Relaxed structures: Fe2PtNi9

A uniaxial stress strained Fe2PtNi9 along [001]. Positive strain is tensile. The atoms and the rest of the lattice relaxed, so that the only stress is the imposed one.

Fe2PtNi9 (Cmmm), -1.5% uniaxial strain along [001], spin-polarized, relaxed in PBEsol (VASP):
{"group": "Cmmm", "cell": {"a": 5.031, "b": 15.094, "c": 3.455}, "sites": [["Fe", "4i", 0, 0.1675, 0], ["Ni", "2a", 0, 0, 0], ["Ni", "4f", 0.25, 0.25, 0.5], ["Ni", "4i", 0, 0.3299, 0], ["Ni", "8q", 0.2432, 0.0879, 0.5], ["Pt", "2b", 0, 0.5, 0]]}

Fe2PtNi9 (Cmmm), +1.5% uniaxial strain along [001], spin-polarized, relaxed in PBEsol (VASP):
{"group": "Cmmm", "cell": {"a": 4.976, "b": 14.918, "c": 3.56}, "sites": [["Fe", "4i", 0, 0.1671, 0], ["Ni", "2a", 0, 0, 0], ["Ni", "4f", 0.25, 0.25, 0.5], ["Ni", "4i", 0, 0.3293, 0], ["Ni", "8q", 0.2442, 0.0871, 0.5], ["Pt", "2b", 0, 0.5, 0]]}

Fe2PtNi9 (Cmmm), +3% uniaxial strain along [001], spin-polarized, relaxed in PBEsol (VASP):
{"group": "Cmmm", "cell": {"a": 4.951, "b": 14.838, "c": 3.613}, "sites": [["Fe", "4i", 0, 0.1669, 0], ["Ni", "2a", 0, 0, 0], ["Ni", "4f", 0.25, 0.25, 0.5], ["Ni", "4i", 0, 0.329, 0], ["Ni", "8q", 0.2447, 0.0867, 0.5], ["Pt", "2b", 0, 0.5, 0]]}

Fe2PtNi9 (Cmmm), +3% uniaxial strain along [001], other dimensions held, spin-polarized, relaxed in PBEsol (VASP):
{"group": "Cmmm", "cell": {"a": 5.003, "b": 15.003, "c": 3.613}, "sites": [["Fe", "4i", 0, 0.1671, 0], ["Ni", "2a", 0, 0, 0], ["Ni", "4f", 0.25, 0.25, 0.5], ["Ni", "4i", 0, 0.3293, 0], ["Ni", "8q", 0.2446, 0.0869, 0.5], ["Pt", "2b", 0, 0.5, 0]]}
